Computed properties of LiCo3Fe3SiGe3 (R3m)

This crystal was modelled from LiCo3Fe3Ge4 (R3m; itself made from LiFe6Ge4 by substitution) by replacing 25% of the Ge by Si in an ordered pattern.

How was it computed?
Structure relaxed by PBE in the program VASP. Also run on that structure: rSCAN (VASP). Relaxed separately: the machine-learned potential PET-OMat-S.

Computing times, on virtual CPUs of a shared server
Method | k-points | One run
PBE (VASP) | 8×8×8 | 2.9 min on 8 CPUs
rSCAN (VASP) | 8×8×8 | 61 min on 8 CPUs
PET-OMat-S | n/a | under 1 s on 1 CPU
One run is the wall time to compute the 11-atom cell from scratch, at fixed geometry with those k-points, plus any analysis of its bands, orbitals and charges, which differs between methods.

The spins were started parallel, and another order may lie lower.

Where are the atoms?
The crystal is trigonal (R3m). Its primitive cell in extended XYZ format, in Å:
11
Lattice="-2.8999 -3.1856 -2.4871 2.8999 3.1856 -2.4871 5.6534 -3.2046 2.4871" pbc="T T T"
Li 5.573 -3.131 -2.487
Fe 5.635 -0.298 -1.214
Fe 2.735 -3.484 -1.273
Fe 4.219 -1.853 0
Co 1.466 -1.382 -2.487
Co 2.952 0.25 -1.213
Co 0.052 -2.936 -1.274
Si 3.779 -1.498 -2.487
Ge 1.052 0.984 -2.487
Ge -0.944 -1.082 -2.487
Ge 1.748 -1.591 0

What does the calculation predict?
Method | Formation energy (eV/atom) | Spin moment per atom (μB) | Volume per atom (Å³) | Bulk modulus (GPa)
PBE | −0.245 | 0.54 | 12.35 | n/a
PET-OMat-S | −0.234 | n/a | 12.32 | 148
rSCAN | n/a | 0.72 | n/a | n/a

It has no band gap in PBE, and the states at the Fermi level are mainly Co d and Fe d.

What is known of its stability?
At 0 K, PET-OMat-S finds no imaginary vibration in a supercell of 44 atoms. Its PBE energy of mixing from LiCo3Fe3Ge4 and LiCo3Fe3Si4 in the R3m structure is −4 meV/atom.